Tetragonal CaIrPtSi2 from first principles

CaIrPtSi2 was modelled from CaRuPtSi2 (I-4m2) by replacing Ru by Ir.

Structure relaxed by r2SCAN in our DFT code. Relaxed separately: the hybrid HSE06 (our DFT code), PBEsol (our DFT code) and the machine-learned potential MACE-MPA-0.

Computing times, on virtual CPUs of a shared AMD EPYC server
Method | k-points | One run
r2SCAN (our DFT code) | 10×10×10 | 60 s on 1 CPU
r2SCAN (VASP) | 10×10×10 | not given
PBEsol (our DFT code) | 10×10×10 | 41 s on 1 CPU
MS1 (VASP) | 10×10×10 | not given
r2SCAN (our DFT code, second run) | 10×10×10 | 39 s on 1 CPU
HSE06 (our DFT code) | 8×8×8 | 49 s on 4 CPUs
HSE12 (our DFT code) | 8×8×8 | 64 s on 4 CPUs
MACE-MPA-0 | n/a | under 1 s on 1 CPU
One run is the wall time to compute the 5-atom cell from scratch, at fixed geometry with those k-points, plus any analysis of its bands, orbitals and charges, which differs between methods.

HSE06 tends to make a metal's bands too wide and its moments too large, so a GGA is often nearer to measurement. The density of states is a broadened average over interpolated bands, and can be 20% or more from the value at the Fermi level itself.

data_CaIrPtSi2
_symmetry_space_group_name_H-M 'I-4m2'
_symmetry_Int_Tables_number 119
_cell_length_a 4.053
_cell_length_b 4.053
_cell_length_c 10.204
_cell_angle_alpha 90
_cell_angle_beta 90
_cell_angle_gamma 90
loop_
_atom_site_label
_atom_site_fract_x
_atom_site_fract_y
_atom_site_fract_z
Si1 0 0 0.3802
Ca1 0 0 0
Ir1 0.5 0 0.25
Pt1 0 0.5 0.25

Property | r2SCAN | HSE06 | PBEsol | MACE-MPA-0
Formation energy (eV/atom) | −0.974 | −1.006 | −0.939 | −0.892
Volume per atom (Å³) | 16.77 | 16.64 | 16.53 | 17.09
Bulk modulus (GPa) | n/a | 154 | 151 | 112
Density of states at E_F (states/eV per atom) | 0.35 | 0.23 | 0.36 | n/a
Shear modulus (GPa) | n/a | 100 | 86 | 42
Debye temperature from elasticity (K) | n/a | 416 | 386 | 275
Highest phonon at Γ (cm⁻¹) | 465 | 484 | 477 | 378

It has no band gap in r2SCAN. It has none in HSE06 or HSE12 either.

At 0 K, r2SCAN finds no imaginary vibration at the zone centre.